Relaxed structures: Au7Ag5

One point defect at a time was put into Au7Ag5: Ag vacancy (next to 2 Ag and 10 Au); Ag vacancy (next to 4 Ag and 8 Au). The perfect cell has 36 atoms. Its lattice was held, and the atoms relaxed.

A neutral Ag vacancy (next to 2 Ag and 10 Au) in Au7Ag5 (C2/m), 36-atom cell, relaxed in r2SCAN:
{"group": "C2/m", "cell": {"a": 12.41, "b": 12.353, "c": 9.163, "beta": 116.87}, "sites": [["Ag", "4g", 0, 0.3338, 0], ["Ag", "4i", 0.1667, 0, 0.5016], ["Ag", "4i", 0.2419, 0, 0.2433], ["Ag", "8j", 0.1683, 0.3341, 0.5015], ["Ag", "8j", 0.2497, 0.333, 0.2469], ["Au", "2d", 0, 0.5, 0.5], ["Au", "4h", 0, 0.1668, 0.5], ["Au", "4i", 0.0813, 0, 0.7541], ["Au", "4i", 0.0843, 0.5, 0.2516], ["Au", "4i", 0.168, 0.5, 0.0007], ["Au", "8j", 0.0829, 0.1659, 0.2501], ["Au", "8j", 0.0854, 0.3338, 0.7508], ["Au", "8j", 0.1615, 0.1644, 0.001]]}

A neutral Ag vacancy (next to 2 Ag and 10 Au) in Au7Ag5 (C2/m), 36-atom cell, relaxed in PBEsol:
{"group": "C2/m", "cell": {"a": 12.265, "b": 12.21, "c": 9.067, "beta": 116.8}, "sites": [["Ag", "4g", 0, 0.3336, 0], ["Ag", "4i", 0.167, 0, 0.5014], ["Ag", "4i", 0.2429, 0, 0.2443], ["Ag", "8j", 0.1682, 0.334, 0.5014], ["Ag", "8j", 0.2496, 0.333, 0.2475], ["Au", "2d", 0, 0.5, 0.5], ["Au", "4h", 0, 0.1666, 0.5], ["Au", "4i", 0.0815, 0, 0.7536], ["Au", "4i", 0.0838, 0.5, 0.251], ["Au", "4i", 0.1678, 0.5, 0.0004], ["Au", "8j", 0.0826, 0.1657, 0.2494], ["Au", "8j", 0.085, 0.3335, 0.7505], ["Au", "8j", 0.1624, 0.1645, 0.0008]]}

A neutral Ag vacancy (next to 4 Ag and 8 Au) in Au7Ag5 (C2/m), 36-atom cell, relaxed in r2SCAN:
35
Lattice="6.2051 6.1765 -0.0427 -6.2051 6.1765 0.0427 -4.0852 0 8.2017" pbc="T T T"
Ag -0.006 4.124 0.002
Au -2.099 6.177 0.042
Au 2.053 6.177 -0.006
Ag -0.006 8.229 0.002
Au -4.15 4.142 0.078
Ag -6.152 6.177 0.105
Au -4.15 8.211 0.078
Ag 2.082 4.117 2.019
Au 4.158 6.177 2.008
Ag 2.082 8.236 2.019
Au 0.034 2.059 2.058
Au -2.105 4.159 2.057
Au 0.006 6.177 2.061
Au -2.105 8.194 2.057
Au 0.034 10.294 2.058
Au -2.036 2.065 4.09
Ag -4.12 4.148 4.076
Ag 0.034 4.113 4.092
Ag -6.158 6.177 4.095
Au -2.058 6.177 4.069
Ag 2.094 6.177 4.066
Ag -4.12 8.205 4.076
Ag 0.034 8.24 4.092
Au -2.036 10.288 4.09
Au -2.026 4.124 6.132
Au -4.105 6.177 6.121
Au -2.026 8.229 6.132
Au -4.092 2.059 6.152
Ag -6.166 4.131 6.179
Au -8.235 6.177 6.197
Ag 0.059 6.177 6.151
Ag -6.166 8.222 6.179
Au -4.092 10.294 6.152
Au -6.134 2.068 8.205
Au -6.134 10.285 8.205

A neutral Ag vacancy (next to 4 Ag and 8 Au) in Au7Ag5 (C2/m), 36-atom cell, relaxed in PBEsol:
35
Lattice="6.1324 6.1052 -0.0403 -6.1324 6.1052 0.0403 -4.0348 0 8.1196" pbc="T T T"
Ag -0.006 4.075 0.004
Au -2.075 6.105 0.041
Au 2.033 6.105 -0.007
Ag -0.006 8.136 0.004
Au -4.097 4.093 0.068
Ag -6.085 6.105 0.093
Au -4.097 8.117 0.068
Au 0.033 2.031 2.034
Au -2.075 4.107 2.038
Ag 2.055 4.069 2.003
Au 0.004 6.105 2.037
Au 4.109 6.105 1.991
Au -2.075 8.104 2.038
Ag 2.055 8.141 2.003
Au 0.033 10.18 2.034
Au -2.011 2.041 4.048
Ag -4.07 4.097 4.039
Au -2.036 6.105 4.032
Ag 2.07 6.105 4.027
Ag -4.07 8.114 4.039
Au -2.011 10.17 4.048
Ag 0.034 4.066 4.05
Ag -6.083 6.105 4.055
Ag 0.034 8.145 4.05
Au -4.041 2.034 6.093
Ag -6.09 4.082 6.113
Au -2.002 4.076 6.071
Au -8.135 6.105 6.127
Au -4.054 6.105 6.07
Ag 0.059 6.105 6.086
Ag -6.09 8.129 6.113
Au -2.002 8.135 6.071
Au -4.041 10.176 6.093
Au -6.064 2.044 8.127
Au -6.064 10.167 8.127
